Computed properties of Cr4ZrMo3N8 (Cm)

The starting structure is that of MoN (P6_3/mmc), with 1/2 of the Mo replaced by Cr and 1/8 of the Mo replaced by Zr in one ordered arrangement.

Method
We optimised the atoms and lattice with plane-wave PBEsol, keeping the symmetry. For comparison we relaxed it with the machine-learned potential PET-OMat-S.

Computing times, on virtual CPUs of a shared Intel Xeon (Granite Rapids) server
Method | k-points | One run
PBEsol | 10×6×10 | 3.6 min on 4 CPUs
r2SCAN | 10×6×10 | 7.4 min on 2 CPUs
PET-OMat-S | n/a | under 1 s on 1 CPU
One run is the wall time to compute the 16-atom cell from scratch, at fixed geometry with those k-points, plus any analysis of its bands, orbitals and charges, which differs between methods.

The properties listed below are for a state with no moment on Cr. The density of states is a broadened average over interpolated bands, and can be 20% or more from the value at the Fermi level itself. The k-mesh alone can make changes of about 3% in the density of states, so its trend here is hardly resolved.

Structure
data_Cr4ZrMo3N8
_symmetry_space_group_name_H-M 'Cm'
_symmetry_Int_Tables_number 8
_cell_length_a 22.046
_cell_length_b 2.802
_cell_length_c 4.854
_cell_angle_alpha 90
_cell_angle_beta 102.45
_cell_angle_gamma 90
loop_
_atom_site_label
_atom_site_fract_x
_atom_site_fract_y
_atom_site_fract_z
N1 0.435 0 0.7757
N2 0.8161 0 0.4896
N3 0.9287 0 0.2589
N4 0.319 0 0.9766
N5 0.6921 0 0.0283
N6 0.0536 0 0.7302
N7 0.1988 0 0.5351
N8 0.5555 0 0.2085
Cr1 0.9944 0 0.0154
Cr2 0.8751 0 0.8476
Cr3 0.3756 0 0.4079
Cr4 0.756 0 0.7766
Zr1 0.6265 0 0.62
Mo1 0.4945 0 0.4754
Mo2 0.2555 0 0.2367
Mo3 0.1235 0 0.1176

Stability
At 0 K, PET-OMat-S finds it unstable, with imaginary vibration in a supercell of 64 atoms (down to 60i cm⁻¹).

Properties
Method | Formation energy (eV/atom) | Volume per atom (Å³) | Bulk modulus (GPa) | Density of states within 0.4 eV of E_F (states/eV per atom)
PBEsol | −0.704 | 9.15 | n/a | 0.55
PET-OMat-S | −0.600 | 9.50 | 274 | n/a

It has no band gap in PBEsol, and the states at the Fermi level are mainly Cr d and Mo d.